Relaxed structures: ZrGe

Films of ZrGe were cut with (001), (010) or (100) faces. Each has the bulk's composition, and bare surfaces. The in-plane lattice was held at the bulk's, and all atoms relaxed.

The (001) surface of ZrGe (Pnma), 10.8 Å film, relaxed in PBE (GPAW):
16
Lattice="7.0969 0 0 0 3.9388 0 0 0 22.4097" pbc="T T F"
Ge 3.798 0.985 6.567
Zr 5.631 2.954 6.695
Ge 0.373 0.985 7.372
Zr 2.312 2.954 7.818
Zr 4.843 0.985 9.229
Ge 6.767 2.954 9.345
Zr 1.266 0.985 10.426
Ge 3.224 2.954 10.383
Ge 3.873 0.985 12.026
Zr 5.831 2.954 11.984
Ge 0.33 0.985 13.064
Zr 2.254 2.954 13.181
Zr 4.785 0.985 14.592
Ge 6.724 2.954 15.038
Zr 1.466 0.985 15.715
Ge 3.299 2.954 15.843

The (100) surface of ZrGe (Pnma), 14.2 Å film, relaxed in PBE (GPAW):
16
Lattice="3.9388 0 0 0 5.4189 0 0 0 26.1803" pbc="T T F"
Zr 0.985 4.764 6.881
Ge 0.985 1.984 7.139
Ge 2.954 3.427 8.116
Zr 2.954 0.659 9
Zr 0.985 3.428 10.054
Ge 0.985 0.834 10.949
Ge 2.954 4.589 11.655
Zr 2.954 1.99 12.571
Zr 0.985 4.699 13.61
Ge 0.985 1.879 14.525
Ge 2.954 3.543 15.231
Zr 2.954 0.719 16.126
Zr 0.985 3.369 17.181
Ge 0.985 0.718 18.064
Ge 2.954 4.693 19.041
Zr 2.954 2.055 19.299
